Relaxed structures: Ti2N

In Ti2N, one N atom in 10 was replaced by O, P or Cl. All runs used one cell of 30 atoms, in which the atoms and the lattice relaxed.

Ti2N (I41/amd), relaxed in PBEsol (VASP):
{"group": "I4_1/amd", "origin": 2, "cell": {"a": 4.108, "c": 8.771}, "sites": [["N", "4b", 0, 0.25, 0.375], ["Ti", "8e", 0, 0.25, 0.1434]]}

O substituting for N in Ti2N (I41/amd), 1 in 10, relaxed in PBEsol (VASP):
{"group": "I-4", "cell": {"a": 9.186, "c": 8.755}, "sites": [["N", "2d", 0, 0.5, 0.75], ["N", "8g", 0.0998, 0.3, 0.0001], ["N", "8g", 0.1, 0.8, 0.2501], ["O", "2b", 0, 0, 0.5], ["Ti", "4e", 0, 0, 0.2663], ["Ti", "4f", 0, 0.5, 0.5179], ["Ti", "8g", 0.0982, 0.2992, 0.7678], ["Ti", "8g", 0.0995, 0.8006, 0.0183], ["Ti", "8g", 0.1006, 0.2995, 0.2321], ["Ti", "8g", 0.1011, 0.7985, 0.4816]]}

P substituting for N in Ti2N (I41/amd), 1 in 10, relaxed in PBEsol (VASP):
{"group": "I-4", "cell": {"a": 9.326, "c": 8.846}, "sites": [["N", "2d", 0, 0.5, 0.75], ["N", "8g", 0.092, 0.2986, 0.001], ["N", "8g", 0.1039, 0.7972, 0.2469], ["P", "2b", 0, 0, 0.5], ["Ti", "4e", 0, 0, 0.2461], ["Ti", "4f", 0, 0.5, 0.5203], ["Ti", "8g", 0.0963, 0.2973, 0.2326], ["Ti", "8g", 0.0967, 0.2992, 0.7698], ["Ti", "8g", 0.1023, 0.8017, 0.0176], ["Ti", "8g", 0.1065, 0.7843, 0.4765]]}

Cl substituting for N in Ti2N (I41/amd), 1 in 10, relaxed in PBEsol (VASP):
{"group": "I-4", "cell": {"a": 9.302, "c": 8.814}, "sites": [["Cl", "2b", 0, 0, 0.5], ["N", "2d", 0, 0.5, 0.75], ["N", "8g", 0.093, 0.2988, 0.0007], ["N", "8g", 0.103, 0.798, 0.2476], ["Ti", "4e", 0, 0, 0.2462], ["Ti", "4f", 0, 0.5, 0.5196], ["Ti", "8g", 0.0966, 0.299, 0.769], ["Ti", "8g", 0.0974, 0.2982, 0.2324], ["Ti", "8g", 0.1019, 0.8016, 0.0175], ["Ti", "8g", 0.1058, 0.785, 0.4781]]}
